CsKMgPb (Amm2)

CsKMgPb was built from CsKMgPb (P21/m) by relaxing it anew from a structure of space group Amm2.

Method
r2SCAN: meta-GGA DFT (VASP), gave the structure
PBEsol: plane-wave DFT (VASP), relaxed for itself
PET-OMAD-S: machine-learned potential, relaxed for itself

Computing times, on virtual CPUs of a shared AMD EPYC server
Method | k-points | One run
r2SCAN (VASP) | 5×5×5 | 3.7 min on 2 CPUs
PBEsol (VASP) | 5×5×5 | 3.1 min on 1 CPU
r2SCAN-L (VASP) | 5×5×5 | 17 min on 16 CPUs
HSE06 (VASP) | 6×6×6 | 21 min on 16 CPUs
PET-OMAD-S | n/a | under 1 s on 1 CPU
One run is the wall time to compute the 8-atom cell from scratch, at fixed geometry with those k-points, plus any analysis of its bands, orbitals and charges, which differs between methods. HSE06 (VASP) takes its exact exchange from every second k-point along each axis.

Spin-orbit coupling is left out of the properties listed below, though the crystal holds Pb. The density of states is a broadened average over interpolated bands, and can be 20% or more from the value at the Fermi level itself.

Properties
Band gap (eV): r2SCAN gives 0.09, PBEsol gives 0.00
Formation energy (eV/atom): r2SCAN gives −0.228, PBEsol gives −0.125, PET-OMAD-S gives −0.134
Volume per atom (Å³): r2SCAN gives 45.10, PBEsol gives 43.31, PET-OMAD-S gives 43.39
Bulk modulus (GPa): r2SCAN gives 11, PBEsol gives 12, PET-OMAD-S gives 10
Density of states at E_F (states/eV per atom): PBEsol gives 0.36
Shear modulus (GPa): r2SCAN gives 5, PBEsol gives 5, PET-OMAD-S gives 6

Stability
At 0 K, PET-OMAD-S finds no imaginary vibration in a supercell of 64 atoms. In r2SCAN another structure, of space group P21/m, lies 14 meV/atom lower.

Structure
{"space_group": "Amm2 (No. 38)", "abc_angstrom": [6.742, 11.745, 9.112], "angles": [90, 90, 90], "sites": [["Mg", "4c", 0.2492, 0, 0.6318], ["K", "4e", 0.5, 0.1702, 0.2832], ["Cs", "4d", 0, 0.1691, 0.0045], ["Pb", "2a", 0, 0, 0.3822], ["Pb", "2b", 0.5, 0, 0.881]]}